Relaxed structures: MgGeAs2

In MgGeAs2, every Ge atom was replaced by Si or Sn. Each began in the structure of MgGeAs2, and the atoms and the lattice relaxed within its symmetry.

MgGeAs2 (Pna21), relaxed in LDA (VASP):
{"group": "Pna2_1", "cell": {"a": 6.967, "b": 8.326, "c": 6.68}, "sites": [["As", "4a", 0.0615, 0.6168, 0.373], ["As", "4a", 0.0958, 0.1352, 0.3941], ["Ge", "4a", 0.0733, 0.6269, 0.0084], ["Mg", "4a", 0.0918, 0.1206, 0.0058]]}

MgGeAs2 (Pna21), relaxed in r2SCAN-L (VASP):
{"group": "Pna2_1", "cell": {"a": 7.032, "b": 8.351, "c": 6.738}, "sites": [["As", "4a", 0.0617, 0.6174, 0.3729], ["As", "4a", 0.0956, 0.1339, 0.3938], ["Ge", "4a", 0.0735, 0.6273, 0.0081], ["Mg", "4a", 0.094, 0.1208, 0.0066]]}

MgSiAs2 (Pna21), relaxed in HSE06 (our DFT code):
{"group": "Pna2_1", "cell": {"a": 6.856, "b": 8.312, "c": 6.606}, "sites": [["As", "4a", 0.0548, 0.6103, 0.3662], ["As", "4a", 0.1017, 0.1426, 0.4015], ["Mg", "4a", 0.0904, 0.1202, 0.0053], ["Si", "4a", 0.0698, 0.6263, 0.0082]]}

MgSiAs2 (Pna21), relaxed in r2SCAN-L (VASP):
{"group": "Pna2_1", "cell": {"a": 6.856, "b": 8.284, "c": 6.602}, "sites": [["As", "4a", 0.0545, 0.6117, 0.3677], ["As", "4a", 0.0998, 0.1411, 0.4001], ["Mg", "4a", 0.0928, 0.1201, 0.0048], ["Si", "4a", 0.0711, 0.6265, 0.0087]]}

MgSnAs2 (Pna21), relaxed in PBEsol (our DFT code):
{"group": "Pna2_1", "cell": {"a": 7.355, "b": 8.587, "c": 6.977}, "sites": [["As", "4a", 0.0746, 0.6273, 0.3836], ["As", "4a", 0.0862, 0.1239, 0.3829], ["Mg", "4a", 0.0912, 0.1224, 0.0067], ["Sn", "4a", 0.0786, 0.6262, 0.008]]}

MgSnAs2 (Pna21), relaxed in r2SCAN (our DFT code):
{"group": "Pna2_1", "cell": {"a": 7.365, "b": 8.597, "c": 6.996}, "sites": [["As", "4a", 0.0758, 0.6266, 0.3832], ["As", "4a", 0.0865, 0.1241, 0.383], ["Mg", "4a", 0.0897, 0.1231, 0.0069], ["Sn", "4a", 0.0785, 0.6262, 0.0082]]}

MgSnAs2 (Pna21), relaxed in LDA (VASP):
{"group": "Pna2_1", "cell": {"a": 7.305, "b": 8.52, "c": 6.932}, "sites": [["As", "4a", 0.0757, 0.628, 0.3844], ["As", "4a", 0.0855, 0.1231, 0.3819], ["Mg", "4a", 0.0906, 0.1226, 0.0069], ["Sn", "4a", 0.0789, 0.6263, 0.0081]]}

MgSnAs2 (Pna21), relaxed in r2SCAN+D3(BJ) (our DFT code):
{"group": "Pna2_1", "cell": {"a": 7.325, "b": 8.55, "c": 6.96}, "sites": [["As", "4a", 0.076, 0.627, 0.3836], ["As", "4a", 0.0861, 0.1238, 0.3825], ["Mg", "4a", 0.0897, 0.1229, 0.0069], ["Sn", "4a", 0.0787, 0.6262, 0.0083]]}

MgSnAs2 (Pna21), held on the lattice of MgGeAs2, relaxed in HSE06 (our DFT code):
{"group": "Pna2_1", "cell": {"a": 7.028, "b": 8.384, "c": 6.735}, "sites": [["As", "4a", 0.0689, 0.6296, 0.3856], ["As", "4a", 0.0769, 0.1239, 0.3806], ["Mg", "4a", 0.0941, 0.121, 0.0066], ["Sn", "4a", 0.0836, 0.6252, 0.0084]]}

MgSnAs2 (Pna21), held on the lattice of MgGeAs2, relaxed in PBEsol (our DFT code):
{"group": "Pna2_1", "cell": {"a": 7.003, "b": 8.391, "c": 6.716}, "sites": [["As", "4a", 0.0557, 0.6347, 0.3862], ["As", "4a", 0.0662, 0.1262, 0.379], ["Mg", "4a", 0.1076, 0.1159, 0.007], ["Sn", "4a", 0.0927, 0.6224, 0.0091]]}

MgSnAs2 (Pna21), held on the lattice of MgGeAs2, relaxed in r2SCAN (our DFT code):
{"group": "Pna2_1", "cell": {"a": 7.016, "b": 8.381, "c": 6.732}, "sites": [["As", "4a", 0.0683, 0.6298, 0.3861], ["As", "4a", 0.0753, 0.1235, 0.38], ["Mg", "4a", 0.0946, 0.1212, 0.0067], ["Sn", "4a", 0.0846, 0.6252, 0.0086]]}

MgSnAs2 (Pna21), held on the lattice of MgGeAs2, relaxed in LDA (VASP):
{"group": "Pna2_1", "cell": {"a": 6.967, "b": 8.326, "c": 6.681}, "sites": [["As", "4a", 0.0575, 0.6356, 0.387], ["As", "4a", 0.066, 0.1256, 0.378], ["Mg", "4a", 0.1067, 0.1159, 0.007], ["Sn", "4a", 0.0928, 0.6221, 0.0093]]}

MgSnAs2 (Pna21), held on the lattice of MgGeAs2, relaxed in r2SCAN+D3(BJ) (our DFT code):
{"group": "Pna2_1", "cell": {"a": 6.975, "b": 8.34, "c": 6.695}, "sites": [["As", "4a", 0.0659, 0.6308, 0.3864], ["As", "4a", 0.0727, 0.1236, 0.3794], ["Mg", "4a", 0.097, 0.1205, 0.0067], ["Sn", "4a", 0.0867, 0.6248, 0.0087]]}

MgSnAs2 (Pna21), held on the lattice of MgGeAs2, relaxed in r2SCAN-L (VASP):
{"group": "Pna2_1", "cell": {"a": 7.033, "b": 8.351, "c": 6.738}, "sites": [["As", "4a", 0.0702, 0.632, 0.3871], ["As", "4a", 0.0764, 0.1228, 0.3786], ["Mg", "4a", 0.0947, 0.1201, 0.0067], ["Sn", "4a", 0.0836, 0.6247, 0.0089]]}
